Relaxed structures: KNbO3

Superlattices of KNbO3 and NaNbO3 were built with (110) interfaces. Each has n planes of K and then n of Na, and n was varied. Each stands free: its atoms and lattice relaxed, so the two kinds of layer share one in-plane lattice. The two pure crystals are given unstrained, in the same structure.

KNbO3 (Pm-3m), unstable to distortion according to a learned potential, relaxed in HSE06 (VASP):
{"group": "Pm-3m", "cell": {"a": 3.98}, "sites": [["K", "1a", 0, 0, 0], ["Nb", "1b", 0.5, 0.5, 0.5], ["O", "3c", 0, 0.5, 0.5]]}

KNaNb2O6 (P4/mmm), 1 + 1 superlattice, unstable to distortion according to a learned potential, relaxed in HSE06 (VASP):
{"group": "P4/mmm", "cell": {"a": 5.594, "c": 3.954}, "sites": [["K", "1c", 0.5, 0.5, 0], ["Na", "1a", 0, 0, 0], ["Nb", "2e", 0, 0.5, 0.5], ["O", "2f", 0, 0.5, 0], ["O", "4k", 0.2477, 0.2477, 0.5]]}

KNaNb2O6 (P4/mmm), 1 + 1 superlattice, unstable to distortion according to a learned potential, relaxed in PBEsol (Quantum ESPRESSO):
{"group": "P4/mmm", "cell": {"a": 5.608, "c": 3.964}, "sites": [["K", "1c", 0.5, 0.5, 0], ["Na", "1a", 0, 0, 0], ["Nb", "2e", 0, 0.5, 0.5], ["O", "2f", 0, 0.5, 0], ["O", "4k", 0.2481, 0.2481, 0.5]]}

KNaNb2O6 (P4/mmm), 1 + 1 superlattice, unstable to distortion according to a learned potential, relaxed in r2SCAN (VASP):
{"group": "P4/mmm", "cell": {"a": 5.618, "c": 3.971}, "sites": [["K", "1c", 0.5, 0.5, 0], ["Na", "1a", 0, 0, 0], ["Nb", "2e", 0, 0.5, 0.5], ["O", "2f", 0, 0.5, 0], ["O", "4k", 0.2477, 0.2477, 0.5]]}

KNaNb2O6 (Pmma), 2 + 2 superlattice, unstable to distortion according to a learned potential, relaxed in PBEsol (Quantum ESPRESSO):
{"group": "Pmma", "cell": {"a": 5.611, "b": 3.965, "c": 11.205}, "sites": [["K", "2e", 0.25, 0, 0.8744], ["Na", "2e", 0.25, 0, 0.3753], ["Nb", "2f", 0.25, 0.5, 0.1265], ["Nb", "2f", 0.25, 0.5, 0.6234], ["O", "2b", 0, 0.5, 0], ["O", "2d", 0, 0.5, 0.5], ["O", "2e", 0.25, 0, 0.1283], ["O", "2e", 0.25, 0, 0.6214], ["O", "4j", 0.0017, 0.5, 0.2521]]}

KNaNb2O6 (Pmma), 2 + 2 superlattice, unstable to distortion according to a learned potential, relaxed in r2SCAN (VASP):
{"group": "Pmma", "cell": {"a": 5.622, "b": 3.972, "c": 11.222}, "sites": [["K", "2e", 0.25, 0, 0.8744], ["Na", "2e", 0.25, 0, 0.3767], ["Nb", "2f", 0.25, 0.5, 0.1268], ["Nb", "2f", 0.25, 0.5, 0.6232], ["O", "2b", 0, 0.5, 0], ["O", "2d", 0, 0.5, 0.5], ["O", "2e", 0.25, 0, 0.1289], ["O", "2e", 0.25, 0, 0.6206], ["O", "4j", 0.0019, 0.5, 0.2525]]}

NaNbO3 (Pm-3m), unstable to distortion according to a learned potential, relaxed in HSE06 (VASP):
{"group": "Pm-3m", "cell": {"a": 3.93}, "sites": [["Na", "1a", 0, 0, 0], ["Nb", "1b", 0.5, 0.5, 0.5], ["O", "3c", 0, 0.5, 0.5]]}
